Relaxed structures: TaWMo2Si8

The amount of In in TaWMo2Si8 was varied, by putting it in place of one Si atom (next to 4 Mo, 5 Si and 1 Ta) in cells of 24 and 12 atoms. In each cell the atoms and the lattice relaxed.

TaWMo2Si8 (Pmmm), relaxed in revTPSS (VASP):
{"group": "Pmmm", "cell": {"a": 3.195, "b": 6.42, "c": 7.913}, "sites": [["Mo", "2m", 0, 0.2518, 0], ["Si", "2s", 0.5, 0, 0.1637], ["Si", "2t", 0.5, 0.5, 0.1651], ["Si", "4u", 0, 0.254, 0.3314], ["Ta", "1d", 0.5, 0, 0.5], ["W", "1h", 0.5, 0.5, 0.5]]}

TaWMo2Si8 (Pmmm), relaxed in optB88-vdW (CP2K):
{"group": "Pmmm", "cell": {"a": 3.25, "b": 6.521, "c": 7.981}, "sites": [["Mo", "2m", 0, 0.2521, 0], ["Si", "2s", 0.5, 0, 0.1628], ["Si", "2t", 0.5, 0.5, 0.1646], ["Si", "4u", 0, 0.2538, 0.3335], ["Ta", "1d", 0.5, 0, 0.5], ["W", "1h", 0.5, 0.5, 0.5]]}

In substituting for Si (next to 4 Mo, 5 Si and 1 Ta) in TaWMo2Si8 (Pmmm), 6.25% In, relaxed in r2SCAN (VASP):
24
Lattice="6.4603 0 0 0 -6.5257 0 -3.2301 0 -8.0076" pbc="T T T"
Si -1.615 -3.263 -6.712
Si 1.615 -3.263 -6.709
In -1.615 0 -6.667
Si 1.615 0 -6.728
Si 0.029 -4.825 -5.314
Si 3.201 -4.825 -5.314
Si 0.029 -1.701 -5.314
Si 3.201 -1.701 -5.314
W -1.615 -3.263 -4.009
W 1.615 -3.263 -3.991
Ta 1.615 0 -3.994
Ta 4.845 0 -3.934
Si 0.001 -4.857 -2.651
Si 3.229 -4.857 -2.651
Si 0.001 -1.669 -2.651
Si 3.229 -1.669 -2.651
Si 1.615 -3.263 -1.317
Si 4.845 -3.263 -1.341
Si 1.615 0 -1.323
Si 4.845 0 -1.298
Mo 3.274 -4.833 -0.049
Mo 6.417 -4.833 -0.049
Mo 3.274 -1.692 -0.049
Mo 6.417 -1.692 -0.049

In substituting for Si (next to 4 Mo, 5 Si and 1 Ta) in TaWMo2Si8 (Pmmm), 6.25% In, relaxed in PBEsol (VASP):
24
Lattice="6.4382 0 0 0 -6.4959 0 -3.2191 0 -8.0097" pbc="T T T"
Si -1.61 -3.248 -6.713
Si 1.61 -3.248 -6.71
In -1.61 0 -6.67
Si 1.61 0 -6.725
Si 0.029 -4.808 -5.319
Si 3.191 -4.808 -5.319
Si 0.029 -1.688 -5.319
Si 3.191 -1.688 -5.319
W -1.61 -3.248 -4.011
W 1.61 -3.248 -3.99
Ta 1.61 0 -3.995
Ta 4.829 0 -3.939
Si 0 -4.839 -2.649
Si 3.219 -4.839 -2.649
Si 0 -1.657 -2.649
Si 3.219 -1.657 -2.649
Si 1.61 -3.248 -1.317
Si 4.829 -3.248 -1.344
Si 1.61 0 -1.321
Si 4.829 0 -1.3
Mo 3.262 -4.812 -0.047
Mo 6.395 -4.812 -0.047
Mo 3.262 -1.684 -0.047
Mo 6.395 -1.684 -0.047

In substituting for Si (next to 4 Mo, 5 Si and 1 Ta) in TaWMo2Si8 (Pmmm), 6.25% In, relaxed in revTPSS (VASP):
24
Lattice="6.4207 0 0 0 -6.4861 0 -3.2103 0 -8.0148" pbc="T T T"
Si -1.605 -3.243 -6.71
Si 1.605 -3.243 -6.707
In -1.605 0 -6.671
Si 1.605 0 -6.724
Si 0.029 -4.798 -5.324
Si 3.181 -4.798 -5.324
Si 0.029 -1.688 -5.324
Si 3.181 -1.688 -5.324
W -1.605 -3.243 -4.013
W 1.605 -3.243 -3.992
Ta 1.605 0 -3.997
Ta 4.815 0 -3.941
Si 0 -4.829 -2.649
Si 3.21 -4.829 -2.649
Si 0 -1.657 -2.649
Si 3.21 -1.657 -2.649
Si 4.815 -3.243 -1.352
Si 1.605 -3.243 -1.325
Si 1.605 0 -1.327
Si 4.815 0 -1.307
Mo 3.253 -4.805 -0.047
Mo 6.378 -4.805 -0.047
Mo 3.253 -1.681 -0.047
Mo 6.378 -1.681 -0.047

In substituting for Si (next to 4 Mo, 5 Si and 1 Ta) in TaWMo2Si8 (Pmmm), 6.25% In, relaxed in optB88-vdW (CP2K):
24
Lattice="6.5374 0 0 0 -6.5882 0 -3.2687 0 -8.0928" pbc="T T T"
Si -1.634 -3.294 -6.781
Si 1.634 -3.294 -6.774
Si 1.634 0 -6.797
In -1.634 0 -6.741
Si 0.028 -4.876 -5.355
Si 3.241 -4.876 -5.355
Si 0.028 -1.712 -5.355
Si 3.241 -1.712 -5.355
W -1.634 -3.294 -4.052
W 1.634 -3.294 -4.033
Ta 1.634 0 -4.034
Ta 4.903 0 -3.971
Si 0.001 -4.907 -2.691
Si 3.267 -4.907 -2.691
Si 0.001 -1.681 -2.691
Si 3.267 -1.681 -2.691
Si 4.903 -3.294 -1.365
Si 1.634 -3.294 -1.335
Si 1.634 0 -1.338
Si 4.903 0 -1.311
Mo 3.317 -4.875 -0.054
Mo 6.489 -4.875 -0.054
Mo 3.317 -1.713 -0.054
Mo 6.489 -1.713 -0.054

In substituting for Si (next to 4 Mo, 5 Si and 1 Ta) in TaWMo2Si8 (Pmmm), 12.5% In, relaxed in r2SCAN (VASP):
12
Lattice="3.2371 0 0 0 6.5866 0 0 0 8.1439" pbc="T T T"
Si 1.619 3.293 1.292
In 1.619 0 1.357
Si 0 1.751 2.787
Si 0 4.836 2.787
W 1.619 3.293 4.084
Ta 1.619 0 4.151
Si 0 1.692 5.458
Si 0 4.894 5.458
Si 1.619 0 6.806
Si 1.619 3.293 6.767
Mo 0 1.754 8.031
Mo 0 4.832 8.031

In substituting for Si (next to 4 Mo, 5 Si and 1 Ta) in TaWMo2Si8 (Pmmm), 12.5% In, relaxed in PBEsol (VASP):
12
Lattice="3.2223 0 0 0 6.559 0 0 0 8.1404" pbc="T T T"
Si 1.611 3.279 1.295
In 1.611 0 1.355
Si 0 1.738 2.78
Si 0 4.821 2.78
Ta 1.611 0 4.145
W 1.611 3.279 4.084
Si 0 1.68 5.456
Si 0 4.879 5.456
Si 1.611 0 6.806
Si 1.611 3.279 6.762
Mo 0 1.746 8.031
Mo 0 4.813 8.031

In substituting for Si (next to 4 Mo, 5 Si and 1 Ta) in TaWMo2Si8 (Pmmm), 12.5% In, relaxed in revTPSS (VASP):
12
Lattice="3.2125 0 0 0 6.5507 0 0 0 8.1468" pbc="T T T"
Si 1.606 3.275 1.306
In 1.606 0 1.36
Si 0 1.74 2.781
Si 0 4.811 2.781
Ta 1.606 0 4.149
W 1.606 3.275 4.088
Si 0 1.681 5.462
Si 0 4.87 5.462
Si 1.606 0 6.804
Si 1.606 3.275 6.76
Mo 0 1.744 8.038
Mo 0 4.807 8.038

In substituting for Si (next to 4 Mo, 5 Si and 1 Ta) in TaWMo2Si8 (Pmmm), 12.5% In, relaxed in optB88-vdW (CP2K):
12
Lattice="3.271 0 0 0 6.6552 0 0 0 8.2449" pbc="T T T"
Si 1.635 3.328 1.314
In 1.635 0 1.374
Si 0 1.761 2.845
Si 0 4.894 2.845
W 1.635 3.328 4.135
Ta 1.635 0 4.211
Si 0 1.705 5.512
Si 0 4.95 5.512
Si 1.635 3.328 6.836
Si 1.635 0 6.891
Mo 0 1.781 8.119
Mo 0 4.875 8.119
